Crystal record: Sc2InAlGaN5 (C2/m)

This crystal was built from Sc2InAl2N5 (R-3m; itself made from ScN by substitution) by replacing 50% of the Al by Ga in an ordered pattern.

Method
We optimised the atoms and lattice with plane-wave PBEsol in VASP, keeping the symmetry. We then ran r2SCAN (VASP) on the result. For comparison we relaxed it with the machine-learned potential SevenNet-l3i5.

Computing times, on virtual CPUs of a shared server
Method | k-points | One run
PBEsol (VASP) | 6×4×6 | 3 min on 6 CPUs
r2SCAN (VASP) | 6×4×6 | 4.7 min on 16 CPUs
SevenNet-l3i5 | n/a | 1.7 s on 1 CPU
One run is the wall time to compute the 20-atom cell from scratch, at fixed geometry with those k-points, plus any analysis of its bands, orbitals and charges, which differs between methods.

Structure
{"space_group": "C2/m (No. 12)", "abc_angstrom": [25.304, 3.105, 5.378], "angles": [90, 94.05, 90], "sites": [["N", "4i", 0.2495, 0, 0.2514], ["N", "4i", 0.1469, 0, 0.5557], ["N", "4i", 0.6475, 0, 0.0423], ["N", "4i", 0.0567, 0, 0.8478], ["N", "4i", 0.5567, 0, 0.3578], ["Ga", "4i", 0.102, 0, 0.2009], ["Al", "4i", 0.3986, 0, 0.2989], ["Sc", "4i", 0.8015, 0, 0.1008], ["Sc", "4i", 0.302, 0, 0.6003], ["In", "2c", 0, 0, 0.5], ["In", "2b", 0, 0.5, 0]]}

Properties
Property | Method and value
Band gap (eV) | PBEsol gives 0.90, r2SCAN gives 1.40
Formation energy (eV/atom) | PBEsol gives −1.062, SevenNet-l3i5 gives −0.912
Volume per atom (Å³) | PBEsol gives 10.54, SevenNet-l3i5 gives 10.91
Bulk modulus (GPa) | SevenNet-l3i5 gives 200

In PBEsol the gap is indirect; the valence edge is mainly N p; the conduction edge is mainly Sc d.

Stability
At 0 K, SevenNet-l3i5 finds no imaginary vibration in a supercell of 80 atoms. Its PBEsol energy of mixing from Sc2InAl2N5 and Sc2InGa2N5 in the R-3m structure is +3 meV/atom.